Crystal record: SrPdZnPb2 (I-4m2)

This crystal was built from SrPdZnGe2 (I-4m2; itself made from LaCu2Ge2 by substitution) by replacing Ge by Pb.

The geometry is from PBE (VASP, 500 eV cutoff) under symmetry constraints. Values from the machine-learned potential PET-OMAD-S follow a separate relaxation.

Computing times, on virtual CPUs of a shared server
Method | k-points | One run
PBE (VASP) | 8×8×8 | 2 min on 1 CPU
PET-OMAD-S | n/a | under 1 s on 1 CPU
One run is the wall time to compute the 5-atom cell from scratch, at fixed geometry with those k-points, plus any analysis of its bands, orbitals and charges, which differs between methods.

A machine-learned potential finds that this structure, once disturbed, distorts and gains at least 91 meV per atom. The density of states is a broadened average over interpolated bands, and can be 20% or more from the value at the Fermi level itself.

The crystal is tetragonal (I-4m2). Its primitive cell in fractional coordinates:
a, b, c = 4.75, 4.75, 6.853 Å; α, β, γ = 110.28°, 69.72°, 90°
Zn 0.75 0.75 0.5
Pb 0.629 0.371 0.7421
Pb 0.371 0.629 0.2579
Sr 0 0 0
Pd 0.25 0.25 0.5

Method | Formation energy (eV/atom) | Volume per atom (Å³) | Density of states at E_F (states/eV per atom)
PBE | −0.309 | 26.95 | 0.37
PET-OMAD-S | −0.303 | 25.41 | n/a

It has no band gap in PBE, and the states at the Fermi level are mainly Pb p and Pd d.

At 0 K, PET-OMAD-S finds it unstable, with imaginary vibration at the zone centre (down to 50i cm⁻¹).